Magnetic moments of NaSmCo6Sn4 (Imm2)

The starting structure is that of NaPd3Si2 (Imm2), with the Na on one of its sites replaced by Sm, Pd replaced by Co, and Si replaced by Sn.

VASP relaxed the atoms and the lattice in PBE, with PBE PAW potentials (Na_pv, Co, Sn_d, Sm_3), a 520 eV cutoff, Gaussian smearing of 0.1 eV and 5×3×3 k-points along the computed cell's own vectors. The spins are collinear and spin–orbit coupling is left out, so no moment has an orbital part. An atom's moment is the part within a sphere round it, so the atoms' moments needn't add up to the cell's. In a test, such moments on V to Ni lay typically 0.2 to 0.4 μB from measured ordered moments. In a test, a search of spin orders like the one below ended with antiparallel spins for three in four known antiferromagnets, and with parallel ones for seven in eight ferromagnets.

Computing times, on virtual CPUs of a shared server
Method | k-points | Work | Runs | Total CPU time
PBE (VASP) | 5×3×3 | 1 cell of 24 atoms, relaxed | 14 | 8.7 h
A total includes any relaxation, mostly from another method's geometry, and further runs for band edges, spin states, other properties or references, whose cells and meshes can differ.

A machine-learned potential finds that the relaxed structure, once disturbed, distorts and gains about 41 meV per atom or more. The 4f electrons of Sm are frozen in the core, as in Sm³⁺, so no computed moment includes theirs. By Hund's rules the free ion has 0.71 μB, from spin and orbit together, and a crystal's field can lower that. The PBE formation energy is against the pure elements, each relaxed by the same method, and has no fitted corrections. In a test on known compounds, such values lay typically 0.05 eV per atom from measured enthalpies, and over 0.18 in one case of ten.

Net spin moment of the 24-atom cell, without the 4f electrons of Sm: PBE gives 0.00 μB
Formation energy: PBE gives 0.030 eV/atom
Volume: PBE gives 17.80 Å³ per atom

In PBE the state given has antiparallel spins that cancel, and no gap or one of under 0.1 eV. Its spins started with sizes of 2.5 μB on Co. The cell was doubled to hold this order. The crystal was first relaxed from a start with parallel spins, and two other patterns of signs were then tried at that geometry. The lower lay 7 meV per atom of Co below the first state, so it was relaxed in its turn and is the one given. The first had parallel spins, with a net moment of 6.34 μB for this cell. So small a difference leaves the true order open. The relaxation kept the symmetry of the atoms and their starting spins. Any distortions of under 0.02 Å were then averaged out.

As the formation energy is positive, the crystal is unstable against its elements in this method.

The crystal is orthorhombic (Imm2). Its 24-atom cell in POSCAR format:
NaSmCo6Sn4
1.0
0 0 -5.5304
8.0949 0 0
0 -9.5416 0
Na Co Sn Sm
2 12 8 2
Direct
0.5043 0 0.5
0.0043 0.5 0
0.2475 0.2483 0.7621
0.2475 0.7517 0.7621
0.7475 0.2517 0.7379
0.4675 0.2429 0
0.9675 0.2571 0.5
0.7475 0.7483 0.7379
0.7475 0.7483 0.2621
0.7475 0.2517 0.2621
0.2475 0.7517 0.2379
0.9675 0.7429 0.5
0.4675 0.7571 0
0.2475 0.2483 0.2379
0.5081 0.5 0.1603
0.0123 0.5 0.6741
0.5081 0.5 0.8397
0.5123 0 0.8259
0.0081 0 0.6603
0.5123 0 0.1741
0.0081 0 0.3397
0.0123 0.5 0.3259
0.0149 0 0
0.5149 0.5 0.5

Spin moments in μB, without the 4f electrons of Sm, in the same order of atoms:
PBE: 0.00 0.00 0.90 −0.90 0.90 0.85 0.85 −0.90 −0.90 0.90 −0.90 −0.85 −0.85 0.90 0.00 0.00 0.00 0.00 0.00 0.00 0.00 0.00 0.00 0.00